Crystal record: FeCo5Te6 (R-3)

This crystal was modelled from CrSe (P63/mmc) by replacing Se by Te, then replacing Cr by Co, then replacing 16.7% of the Co by Fe in an ordered pattern.

We optimised the atoms and lattice with plane-wave r2SCAN, keeping the symmetry. For comparison we relaxed it with the hybrid HSE06, PBEsol and the machine-learned potential PET-OMat-S.

Computing times, on virtual CPUs of a shared AMD EPYC server
Method | k-points | One run
r2SCAN | 6×6×6 | 94 s on 1 CPU
PBEsol | 6×6×6 | 72 s on 1 CPU
HSE06 | 6×6×6 | 79 s on 12 CPUs
PET-OMat-S | n/a | under 1 s on 1 CPU
PBEsol+DMFT (w2dynamics) | 6×6×6 | not given
One run is the wall time to compute the 12-atom cell from scratch, at fixed geometry with those k-points, plus any analysis of its bands, orbitals and charges, which differs between methods. DMFT's k-points and times are for primitive cells, which can have fewer atoms, and one run covers its bands and all the iterations of its loop.

The properties listed below are for a state with no moment on Co or Fe. HSE06 tends to make a metal's bands too wide and its moments too large, so a GGA is often nearer to measurement. The density of states is a broadened average over interpolated bands, and can be 20% or more from the value at the Fermi level itself.

The crystal is trigonal, R-3 (No. 148, hexagonal axes), with a = 6.694 Å, c = 15.965 Å. Its sites are Fe 3a (0, 0, 0); Co 6c (0, 0, 0.3335), 6c (0, 0, 0.1683), 3b (0, 0, 1/2); Te 18f (0.0005, 0.3322, 0.0830).

Property | Method and value
Formation energy (eV/atom) | r2SCAN gives 0.116, HSE06 gives 0.157, PBEsol gives −0.088, PET-OMat-S gives −0.038
Volume per atom (Å³) | r2SCAN gives 17.21, HSE06 gives 17.25, PBEsol gives 16.67, PET-OMat-S gives 17.43
Bulk modulus (GPa) | PBEsol gives 137, PET-OMat-S gives 95
Density of states within 0.4 eV of E_F (states/eV per atom) | r2SCAN gives 0.80, HSE06 gives 0.38, PBEsol gives 0.89
Shear modulus (GPa) | PBEsol gives 62, PET-OMat-S gives 51
Debye temperature from elasticity (K) | PBEsol gives 337, PET-OMat-S gives 306

It has no band gap in r2SCAN, and the states at the Fermi level are mainly Co d. It has none in HSE06 either. Dynamical mean-field theory (PBEsol+DMFT in w2dynamics; U = 7.3 eV and J = 0.88 eV on Co d; U = 6.6 eV and J = 0.82 eV on Fe d; a static U of 2 eV on Te p) describes the paramagnet at 600 K. Such results depend on U and J, and some true Mott insulators stay metals. The paramagnet is a Fermi liquid. It has a mass enhancement of 1.7 and no large unscreened d moment.

At 0 K, r2SCAN finds no imaginary vibration at the zone centre. In r2SCAN it is unstable against its elements.